Crystal record: ZrTa3C2 (C2/m)

This crystal was modelled from TiTa3C2 (C2/m; itself made from Ta2C by substitution) by replacing Ti by Zr.

Method
r2SCAN: meta-GGA DFT (VASP), gave the structure
PBEsol: plane-wave DFT (VASP), relaxed for itself
PET-MAD-S 1.6: machine-learned potential, relaxed for itself

Computing times, on virtual CPUs of a shared Intel Xeon server
Method | k-points | One run
r2SCAN (VASP) | 6×6×6 | 3.2 min on 6 CPUs
PBEsol (VASP) | 6×6×6 | 2.4 min on 4 CPUs
SCAN (VASP) | 6×6×6 | 7 min on 4 CPUs
PET-MAD-S 1.6 | n/a | under 1 s on 1 CPU
One run is the wall time to compute the 12-atom cell from scratch, at fixed geometry with those k-points, plus any analysis of its bands, orbitals and charges, which differs between methods.

The formation energy's elemental references include diamond-cubic C. The density of states is a broadened average over interpolated bands, and can be 20% or more from the value at the Fermi level itself.

Properties
Formation energy (eV/atom): r2SCAN gives −0.682, PBEsol gives −0.611, PET-MAD-S 1.6 gives −0.688
Volume per atom (Å³): r2SCAN gives 14.52, PBEsol gives 14.23, PET-MAD-S 1.6 gives 14.44
Bulk modulus (GPa): PET-MAD-S 1.6 gives 207
Density of states within 0.4 eV of E_F (states/eV per atom): r2SCAN gives 0.46, PBEsol gives 0.53

It has no band gap in r2SCAN, and the states at the Fermi level are mainly Ta d and Zr d.

Stability
At 0 K, PET-MAD-S 1.6 finds no imaginary vibration in a supercell of 48 atoms.

Structure
Monoclinic, C2/m (No. 12), with a = 10.088 Å, b = 6.316 Å, c = 7.413 Å, β = 132.5°
C 4e (1/4, 1/4, 0), 2d (0, 1/2, 1/2), 2c (0, 0, 1/2)
Zr 4i (0.0327, 0, 0.832)
Ta 8j (0.2964, 0.251, 0.335), 4i (0.4607, 0, 0.166)